Relaxed structures: CsRbLi4As2

In CsRbLi4As2, one Li atom in 16 (site 1 of 2) was replaced by Mg or Zn. All runs used one cell of 32 atoms, in which the atoms and the lattice relaxed.

CsRbLi4As2 (Pmm2), relaxed in r2SCAN (VASP):
{"group": "Pmm2", "cell": {"a": 4.471, "b": 7.022, "c": 6.625}, "sites": [["As", "1b", 0, 0.5, 0.7278], ["As", "1c", 0.5, 0, 0.4692], ["Cs", "1a", 0, 0, 0.0032], ["Li", "2g", 0, 0.1867, 0.5172], ["Li", "2h", 0.5, 0.3143, 0.6763], ["Rb", "1d", 0.5, 0.5, 0.1921]]}

Mg substituting for Li (site 1 of 2) in CsRbLi4As2 (Pmm2), 1 in 16, relaxed in r2SCAN (VASP):
32
Lattice="0 7.0775 6.7721 0 -7.0995 6.7945 8.9295 -0.011 6.7833" pbc="T T T"
As 2.213 0.026 3.27
Mg 0 1.426 3.408
Li 0 -1.379 3.484
Li 2.207 -2.26 4.599
Li 2.313 2.252 4.679
As 0 -3.569 4.816
As 0 3.518 4.978
Cs 4.517 -0.004 6.82
Cs 0 -0.084 6.85
Rb 2.325 -3.489 8.034
Rb 2.218 3.505 8.121
As 2.242 -0.047 10.008
As 6.717 0.015 10.053
Li 0 1.276 10.242
Li 4.492 -5.763 10.297
Li 0 -1.381 10.267
Li 4.471 -1.338 10.311
Li 4.438 1.326 10.285
Li 4.458 5.751 10.3
Li 2.205 2.202 11.348
Li 6.671 4.825 11.345
Li 6.725 -4.887 11.359
Li 2.258 -2.264 11.356
Li 6.722 -2.271 11.382
Li 6.617 2.241 11.462
As 4.496 -3.548 11.684
As 4.434 3.54 11.673
Cs 0 -0.035 13.493
Cs 4.412 -0.015 13.603
Rb 6.604 -3.5 14.818
Rb 6.711 3.494 14.905
As 6.688 -0.058 16.791

Mg substituting for Li (site 1 of 2) in CsRbLi4As2 (Pmm2), 1 in 16, relaxed in PBEsol (Quantum ESPRESSO):
32
Lattice="0 6.9374 6.7209 0 -6.9635 6.7479 8.9155 -0.0131 6.7344" pbc="T T T"
As 2.214 0.016 3.157
Li 0 -1.396 3.42
Mg 0 1.41 3.367
Li 2.207 -2.189 4.603
Li 2.307 2.178 4.673
As 0 -3.499 4.901
As 0 3.453 5.007
Cs 0 -0.079 6.79
Cs 4.503 -0.013 6.76
Rb 2.314 -3.44 7.989
Rb 2.224 3.433 8.061
As 2.238 -0.041 9.862
As 6.702 0.003 9.891
Li 0 -1.382 10.14
Li 0 1.281 10.149
Li 4.476 -5.629 10.198
Li 4.46 -1.338 10.202
Li 4.439 1.321 10.184
Li 4.455 5.613 10.188
Li 6.702 -4.809 11.312
Li 2.249 -2.194 11.303
Li 6.708 -2.202 11.337
Li 2.214 2.142 11.298
Li 6.666 4.756 11.29
Li 6.608 2.165 11.408
As 4.482 -3.478 11.684
As 4.434 3.472 11.67
Cs 0 -0.031 13.382
Cs 4.413 -0.026 13.494
Rb 6.601 -3.454 14.724
Rb 6.691 3.42 14.796
As 6.677 -0.054 16.596

Zn substituting for Li (site 1 of 2) in CsRbLi4As2 (Pmm2), 1 in 16, relaxed in r2SCAN (VASP):
32
Lattice="0 7.085 6.7699 0 -7.0685 6.7532 8.8812 0.0082 6.7615" pbc="T T T"
As 2.159 0.053 3.236
Li 0 -1.362 3.472
Zn 0 1.318 3.521
Li 2.196 -2.242 4.592
Li 2.244 2.256 4.585
As 0 3.483 4.769
As 0 -3.536 4.884
Cs 0 -7.048 6.759
Cs 0 -0.029 6.83
Cs 4.456 0.011 6.786
Rb 2.201 -3.537 8.061
Rb 2.242 3.506 8.08
As 2.235 0.01 9.99
As 6.722 0.062 9.997
Li 4.454 -5.701 10.241
Li 0 -1.3 10.198
Li 4.427 1.375 10.249
Li 4.442 -1.309 10.263
Li 0 1.347 10.254
Li 4.439 5.768 10.271
Li 6.67 -4.839 11.343
Li 2.245 -2.217 11.314
Li 6.637 2.265 11.346
Li 6.636 4.86 11.322
Li 6.685 -2.233 11.353
Li 2.211 2.238 11.351
As 4.454 -3.507 11.626
As 4.427 3.57 11.634
Cs 4.425 0.019 13.548
Rb 6.681 -3.528 14.823
Rb 6.639 3.514 14.842
As 6.646 0.019 16.752

Zn substituting for Li (site 1 of 2) in CsRbLi4As2 (Pmm2), 1 in 16, relaxed in PBEsol (Quantum ESPRESSO):
32
Lattice="0 6.9437 6.7098 0 -6.9376 6.7038 8.859 0.0031 6.7068" pbc="T T T"
As 2.151 0.047 3.123
Li 0 -1.377 3.4
Zn 0 1.297 3.485
Li 2.192 -2.171 4.592
Li 2.24 2.185 4.579
As 0 3.412 4.816
As 0 -3.469 4.94
Cs 0 -6.919 6.699
Cs 4.446 0 6.718
Cs 0 -0.044 6.766
Rb 2.193 -3.481 8.012
Rb 2.237 3.431 8.009
As 2.23 0.007 9.831
As 6.708 0.05 9.83
Li 4.438 -5.582 10.138
Li 0 -1.29 10.099
Li 4.432 -1.316 10.14
Li 0 1.349 10.131
Li 4.421 1.359 10.141
Li 4.427 5.625 10.143
Li 6.649 -4.764 11.28
Li 2.234 -2.157 11.251
Li 6.667 -2.168 11.298
Li 2.21 2.177 11.283
Li 6.619 2.188 11.286
Li 6.625 4.784 11.254
As 4.44 -3.444 11.62
As 4.419 3.496 11.623
Cs 4.413 0.003 13.424
Rb 6.666 -3.478 14.719
Rb 6.622 3.434 14.716
As 6.629 0.01 16.538
